Relaxed structures: SrLaCu2As2

Films of SrLaCu2As2 with (11-20) faces were cut to different thicknesses. Each has the bulk's composition, and bare surfaces. Indices refer to the conventional cell of the ordered crystal (P-3m1). The in-plane lattice was held at the bulk's, and all atoms relaxed.

SrLaCu2As2 (P-3m1), relaxed in PBEsol:
{"group": "P-3m1", "cell": {"a": 4.157, "c": 8.499}, "sites": [["As", "2d", "1/3", "2/3", 0.7465], ["Cu", "2d", "1/3", "2/3", 0.2676], ["La", "1b", 0, 0, 0.5], ["Sr", "1a", 0, 0, 0]]}

The (11-20) surface of SrLaCu2As2 (P-3m1), 4.2 Å film, relaxed in r2SCAN:
12
Lattice="8.6369 0 0 0 7.2592 0 0 0 15.0788" pbc="T T F"
Cu 6.396 1.016 6.538
Sr 0 3.63 6.541
Cu 2.241 6.243 6.538
As 2.232 1.311 6.574
La 4.318 3.63 6.644
As 6.405 5.949 6.574
La 4.318 0 8.435
Sr 0 0 8.538
As 6.405 2.319 8.504
Cu 2.241 2.613 8.54
Cu 6.396 4.646 8.54
As 2.232 4.94 8.504

The (11-20) surface of SrLaCu2As2 (P-3m1), 4.2 Å film, relaxed in PBEsol:
12
Lattice="8.4993 0 0 0 7.2007 0 0 0 15.0788" pbc="T T F"
As 2.206 1.287 6.536
As 6.293 5.914 6.536
Cu 6.287 1.031 6.571
Sr 0 3.6 6.579
Cu 2.212 6.17 6.571
La 4.25 3.6 6.663
La 4.25 0 8.416
Sr 0 0 8.5
As 6.293 2.313 8.542
Cu 2.212 2.569 8.508
Cu 6.287 4.631 8.508
As 2.206 4.888 8.542

The (11-20) surface of SrLaCu2As2 (P-3m1), 6.2 Å film, relaxed in r2SCAN:
18
Lattice="8.6369 0 0 0 7.2592 0 0 0 17.1576" pbc="T T F"
As 2.281 1.34 6.436
Sr 0 3.63 6.402
As 6.356 5.919 6.436
La 4.318 3.63 6.466
Cu 6.351 1.024 6.627
Cu 2.286 6.235 6.627
Sr 0 0 8.579
La 4.318 0 8.579
Cu 2.274 2.401 8.579
As 6.416 2.447 8.579
As 2.221 4.812 8.579
Cu 6.363 4.858 8.579
Cu 6.351 1.024 10.531
Cu 2.286 6.235 10.531
As 2.281 1.34 10.722
La 4.318 3.63 10.692
As 6.356 5.919 10.722
Sr 0 3.63 10.755

The (11-20) surface of SrLaCu2As2 (P-3m1), 6.2 Å film, relaxed in PBEsol:
18
Lattice="8.4993 0 0 0 7.2007 0 0 0 17.1576" pbc="T T F"
As 2.25 1.324 6.431
Sr 0 3.6 6.44
As 6.249 5.877 6.431
La 4.25 3.6 6.507
Cu 6.233 1.02 6.655
Cu 2.266 6.181 6.655
Sr 0 0 8.579
La 4.25 0 8.579
Cu 2.241 2.354 8.579
As 6.307 2.453 8.579
As 2.193 4.748 8.579
Cu 6.258 4.847 8.579
Cu 6.233 1.02 10.503
Cu 2.266 6.181 10.503
As 2.25 1.324 10.727
Sr 0 3.6 10.717
La 4.25 3.6 10.65
As 6.249 5.877 10.727

The (11-20) surface of SrLaCu2As2 (P-3m1), 8.3 Å film, relaxed in r2SCAN:
24
Lattice="8.6369 0 0 0 7.2592 0 0 0 19.2364" pbc="T T F"
As 2.193 1.376 6.428
Sr 0 3.63 6.424
As 6.444 5.883 6.428
Cu 6.394 0.909 6.719
La 4.318 3.63 6.678
Cu 2.242 6.351 6.719
Sr 0 0 8.532
As 6.48 2.45 8.505
As 2.157 4.81 8.505
La 4.318 0 8.644
Cu 2.329 2.373 8.614
Cu 6.308 4.886 8.614
Cu 6.308 1.256 10.622
La 4.318 3.63 10.593
Cu 2.329 6.003 10.622
As 2.157 1.18 10.731
Sr 0 3.63 10.704
As 6.48 6.079 10.731
Cu 2.242 2.721 12.517
Cu 6.394 4.538 12.517
La 4.318 0 12.559
Sr 0 0 12.813
As 6.444 2.254 12.808
As 2.193 5.006 12.808

The (11-20) surface of SrLaCu2As2 (P-3m1), 8.3 Å film, relaxed in PBEsol:
24
Lattice="8.4993 0 0 0 7.2007 0 0 0 19.2364" pbc="T T F"
As 2.179 1.356 6.452
Sr 0 3.6 6.463
As 6.32 5.845 6.452
Cu 6.275 0.933 6.72
La 4.25 3.6 6.682
Cu 2.225 6.268 6.72
Sr 0 0 8.529
As 6.364 2.443 8.528
As 2.135 4.758 8.528
La 4.25 0 8.627
Cu 2.281 2.352 8.625
Cu 6.219 4.848 8.625
Cu 6.219 1.248 10.612
La 4.25 3.6 10.609
Cu 2.281 5.953 10.612
As 2.135 1.158 10.708
Sr 0 3.6 10.707
As 6.364 6.043 10.708
Cu 2.225 2.668 12.516
Cu 6.275 4.533 12.516
La 4.25 0 12.554
Sr 0 0 12.773
As 6.32 2.244 12.784
As 2.179 4.956 12.784
